Relaxed structures: NiTiO3

In NiTiO3, a fraction x of the Ni atoms was replaced by Fe. Every composition used one cell of 10 atoms with 2 of these sites, and the atoms and the lattice relaxed.

NiTiO3 (R-3), spin-polarized, relaxed in r2SCAN (VASP):
{"group": "R-3", "cell": {"a": 5.03, "c": 13.727}, "sites": [["Ni", "6c", 0, 0, 0.1503], ["O", "18f", 0.0137, 0.3139, 0.2527], ["Ti", "6c", 0, 0, 0.3561]]}

NiTiO3 (R-3), spin-polarized, relaxed in BEEF-vdW (VASP):
{"group": "R-3", "cell": {"a": 5.087, "c": 13.908}, "sites": [["Ni", "6c", 0, 0, 0.1505], ["O", "18f", 0.0146, 0.6994, 0.253], ["Ti", "6c", 0, 0, 0.357]]}

FeNiTi2O6 (R3), spin-polarized, relaxed in r2SCAN (VASP):
{"group": "R3", "cell": {"a": 5.071, "c": 13.717}, "sites": [["Fe", "3a", 0, 0, 0.1482], ["Ni", "3a", 0, 0, 0.8501], ["O", "9b", 0.0132, 0.6943, 0.2536], ["O", "9b", 0.0361, 0.3506, 0.4146], ["Ti", "3a", 0, 0, 0.3514], ["Ti", "3a", 0, 0, 0.6457]]}

FeTiO3 (R-3), spin-polarized, relaxed in r2SCAN (VASP):
{"group": "R-3", "cell": {"a": 5.088, "c": 13.777}, "sites": [["Fe", "6c", 0, 0, 0.1486], ["O", "18f", 0.014, 0.3633, 0.9199], ["Ti", "6c", 0, 0, 0.3501]]}

FeTiO3 (R-3), spin-polarized, relaxed in PBEsol (GPAW):
{"group": "R-3", "cell": {"a": 5.035, "c": 13.904}, "sites": [["Fe", "6c", 0, 0, 0.149], ["O", "18f", 0.0138, 0.316, 0.2533], ["Ti", "6c", 0, 0, 0.3514]]}
